Relaxed structures: SrTeO4

Films of SrTeO4 with (001) faces were cut to different thicknesses. Each has the bulk's composition, and bare surfaces. Indices refer to the conventional cell of the ordered crystal (C2/c). The in-plane lattice was held at the bulk's, and all atoms relaxed.

SrTeO4 (C2/c), relaxed in N12 (VASP):
{"group": "C2/c", "cell": {"a": 7.33, "b": 11.386, "c": 4.977, "beta": 124.76}, "sites": [["O", "8f", 0.1559, 0.3046, 0.1857], ["O", "8f", 0.1933, 0.4612, 0.7096], ["Sr", "4e", 0, 0.151, 0.75], ["Te", "4e", 0, 0.414, 0.25]]}

The (001) surface of SrTeO4 (C2/c), 4.1 Å film, relaxed in PBEsol (VASP):
12
Lattice="6.7454 0.0033 0 -2.7538 6.1577 0 0 0 15.5705" pbc="T T F"
O 4.02 0.704 6.542
O 2.731 4.448 6.522
Sr -1.167 5.84 6.725
O 5.117 3.452 7.15
O 1.789 2.004 7.412
Te 3.446 2.811 7.727
Te 2.08 5.719 7.844
O 6.491 0.368 8.158
O 0.41 5.078 8.421
Sr -0.052 2.687 8.845
O 4.26 1.669 9.029
O 2.796 4.083 9.048

The (001) surface of SrTeO4 (C2/c), 4.1 Å film, relaxed in N12 (VASP):
12
Lattice="6.7694 -0.0193 0 -2.7842 6.1703 0 0 0 15.5705" pbc="T T F"
O 4.02 0.568 6.521
O 2.686 4.339 6.531
Sr -1.146 5.873 6.756
O 5.094 3.47 7.136
O 1.845 1.979 7.53
Te 3.451 2.867 7.781
Te 2.067 5.649 7.79
O 6.456 0.367 8.04
O 0.423 5.046 8.435
Sr -0.106 2.662 8.815
O 4.282 1.778 9.05
O 2.832 4.177 9.04

The (001) surface of SrTeO4 (C2/c), 6.2 Å film, relaxed in PBEsol (VASP):
18
Lattice="6.7454 0.0033 0 -2.7538 6.1577 0 0 0 17.623" pbc="T T F"
O 3.461 1.757 5.645
O 2.281 4.824 6.86
Sr -0.66 5.888 6.853
Te 3.119 2.973 6.989
O 4.866 3.656 7.049
O 1.488 2.039 7.258
O 4.616 1.068 8.613
O -2.485 5.785 8.648
Sr -0.245 2.681 8.811
Te 2.324 5.391 8.811
O 2.752 3.461 8.975
O 0.461 5.062 9.01
O 1.049 1.362 10.365
O 4.946 3.78 10.574
Te -1.89 5.65 10.634
Sr 3.404 1.753 10.77
O 2.823 5.661 10.763
O -0.641 5.834 11.978

The (001) surface of SrTeO4 (C2/c), 6.2 Å film, relaxed in N12 (VASP):
18
Lattice="6.7694 -0.0193 0 -2.7842 6.1703 0 0 0 17.623" pbc="T T F"
O 3.43 1.779 5.64
O 2.319 4.82 6.867
Sr -0.729 5.901 6.873
Te 3.113 2.988 6.98
O 4.862 3.626 7.055
O 1.505 2.048 7.277
O 4.668 1.027 8.668
O -2.518 5.777 8.668
Sr -0.254 2.683 8.811
Te 2.329 5.376 8.811
O 2.767 3.466 8.955
O 0.485 5.038 8.955
O 1.044 1.337 10.346
O 4.961 3.779 10.568
Te -1.941 5.656 10.643
Sr 3.385 1.782 10.75
O 2.832 5.612 10.756
O -0.708 5.861 11.983

The (001) surface of SrTeO4 (C2/c), 8.2 Å film, relaxed in PBEsol (VASP):
24
Lattice="6.7454 0.0033 0 -2.7538 6.1577 0 0 0 19.6755" pbc="T T F"
O 3.488 1.207 6.474
O 1.259 2.636 6.579
O 4.873 3.483 6.809
Te 3.075 2.945 6.95
O 2.786 5.056 6.947
Sr -1.048 5.793 6.863
Sr -0.301 2.624 8.638
O 0.494 4.893 8.571
O 2.732 3.274 8.841
Te 2.279 5.357 8.812
O -2.395 5.861 8.946
O 4.69 1.005 9.063
O -1.62 3.733 10.613
O 2.711 5.035 10.729
O 0.338 1.464 10.834
Te -1.963 5.539 10.863
Sr 3.371 2.115 11.037
O -0.178 6.003 11.104
Te -0.005 1.794 12.726
O -2.47 5.84 12.729
Sr 1.364 5.103 12.813
O 4.942 1.258 12.866
O 1.811 2.102 13.096
O -0.418 3.532 13.202

The (001) surface of SrTeO4 (C2/c), 8.2 Å film, relaxed in N12 (VASP):
24
Lattice="6.7694 -0.0193 0 -2.7842 6.1703 0 0 0 19.6755" pbc="T T F"
O 3.425 1.213 6.515
O 1.249 2.694 6.576
O 4.845 3.459 6.819
Sr -1.064 5.764 6.899
Te 3.051 2.955 6.953
O 2.798 5.051 6.98
Sr -0.328 2.628 8.644
O 0.512 4.876 8.581
O 2.73 3.273 8.831
Te 2.281 5.343 8.822
O -2.429 5.874 8.962
O 4.73 0.963 9.074
O -1.665 3.767 10.602
O 2.71 5.027 10.713
O 0.335 1.457 10.845
Te -2 5.558 10.854
Sr 3.393 2.102 11.032
O -0.231 6.025 11.095
Te 0.013 1.776 12.722
O -2.517 5.85 12.695
Sr 1.345 5.137 12.776
O 4.989 1.252 12.857
O 1.816 2.037 13.1
O -0.36 3.518 13.161
